Orthorhombic Hf3ZrSe8 from first principles

Hf3ZrSe8 was derived from Hf3TiO8 (Pmmm; itself made from HfO2 by substitution) by replacing Ti by Ru, then replacing Ru by Zr, then replacing O by Se.

How was it computed?
The geometry is from r2SCAN (VASP, 520 eV cutoff) under symmetry constraints. Single-point runs followed with LAK (VASP). Values from PBEsol (VASP) and the machine-learned potential MACE-MPA-0 follow a separate relaxation.

Computing times, on virtual CPUs of a shared Intel Xeon server
Method | k-points | One run
r2SCAN (VASP) | 8×6×4 | 4.1 min on 6 CPUs
PBEsol (VASP) | 8×6×4 | 5.1 min on 2 CPUs
LAK (VASP) | 8×6×4 | 8.3 min on 4 CPUs
HSE06 (VASP) | 5×3×2 | 5.9 min on 16 CPUs
MACE-MPA-0 | n/a | under 1 s on 1 CPU
One run is the wall time to compute the 12-atom cell from scratch, at fixed geometry with those k-points, plus any analysis of its bands, orbitals and charges, which differs between methods.

A machine-learned potential finds that this structure, once disturbed, distorts and gains at least 281 meV per atom. The density of states is a broadened average over interpolated bands, and can be 20% or more from the value at the Fermi level itself.

Where are the atoms?
data_Hf3ZrSe8
_symmetry_space_group_name_H-M 'Pmmm'
_symmetry_Int_Tables_number 47
_cell_length_a 4.808
_cell_length_b 6.56
_cell_length_c 8.855
_cell_angle_alpha 90
_cell_angle_beta 90
_cell_angle_gamma 90
loop_
_atom_site_label
_atom_site_fract_x
_atom_site_fract_y
_atom_site_fract_z
Se1 0.5 0.2441 0
Se2 0 0.2608 0.2526
Se3 0.5 0.2397 0.5
Zr1 0 0 0
Hf1 0.5 0.5 0.251
Hf2 0 0 0.5

What does the calculation predict?
Property | Method and value
Formation energy (eV/atom) | r2SCAN gives −1.136, PBEsol gives −0.990, MACE-MPA-0 gives −1.006
Volume per atom (Å³) | r2SCAN gives 23.28, PBEsol gives 22.37, MACE-MPA-0 gives 23.09
Density of states within 0.4 eV of E_F (states/eV per atom) | r2SCAN gives 0.29, PBEsol gives 0.44, LAK gives 0.24

It has no band gap in r2SCAN, and the states at the Fermi level are mainly Se p, Zr d and Hf d.

What is known of its stability?
At 0 K, MACE-MPA-0 finds almost no stiffness against one strain.